Trigonal Ta3W5 from first principles

Ta3W5 was derived from W (Pm-3n) by replacing 37.5% of the W by Ta in an ordered pattern.

VASP relaxed the cell in r2SCAN, with PBE PAW potentials (Ta_pv, W_sv), a 450 eV cutoff, Gaussian smearing of 0.1 eV. That geometry also served for the hybrid HSE06 (VASP) and RPA@r2SCAN (VASP). A copy was also relaxed with the machine-learned potential PET-OMAD-S.

Computing times, on virtual CPUs of a shared Intel Xeon server
Method | k-points | One run
r2SCAN (VASP) | 8×8×8 | not given
r2SCAN (GPAW) | 8×8×8 | 4.4 min on 8 CPUs
revTPSS (VASP) | 8×8×8 | not given
MS-B86bl (VASP) | 8×8×8 | not given
HSE06 (VASP) | 6×6×6 | not given
RPA@r2SCAN (VASP) | n/a | not given
PET-OMAD-S | n/a | under 1 s on 1 CPU
One run is the wall time to compute the 8-atom cell from scratch, at fixed geometry with those k-points, plus any analysis of its bands, orbitals and charges, which differs between methods. HSE06 (VASP) takes its exact exchange from every second k-point along each axis. The RPA's time for a cell covers about twenty starts of its program, on the primitive cell and several k-meshes, which count as one run.

The RPA's numerical error is about 5 meV per atom in a crystal with a clear gap and 15 in one without, or at times three times that, so it doesn't resolve smaller differences. HSE06 tends to make a metal's bands too wide and its moments too large, so a GGA is often nearer to measurement. The density of states is a broadened average over interpolated bands, and can be 20% or more from the value at the Fermi level itself.

Trigonal, R32 (No. 155, hexagonal axes), with a = 7.259 Å, c = 8.901 Å
W 6c (0, 0, 0.255), 9e (0, 0.2543, 1/2)
Ta 9d (0, 0.7522, 0)

Property | Method and value
Formation energy (eV/atom) | r2SCAN gives 0.038, RPA@r2SCAN gives 0.073, PET-OMAD-S gives 0.024
Volume per atom (Å³) | r2SCAN gives 16.92, PET-OMAD-S gives 16.64
Bulk modulus (GPa) | PET-OMAD-S gives 258
Density of states within 0.4 eV of E_F (states/eV per atom) | r2SCAN gives 0.72, HSE06 gives 0.57

It has no band gap in r2SCAN, and the states at the Fermi level are mainly W d and Ta d. It has none in HSE06 either.

At 0 K, PET-OMAD-S finds no imaginary vibration in a supercell of 64 atoms. In r2SCAN it is unstable against its elements. In RPA@r2SCAN (VASP), at the r2SCAN geometry, this crystal's energy of mixing from W and Ta in the Pm-3n structure is −23.3 meV/atom. Between two structures, the frozen 4f shell of Ta or W can add up to 5 meV per atom for each 1% by which their volumes differ.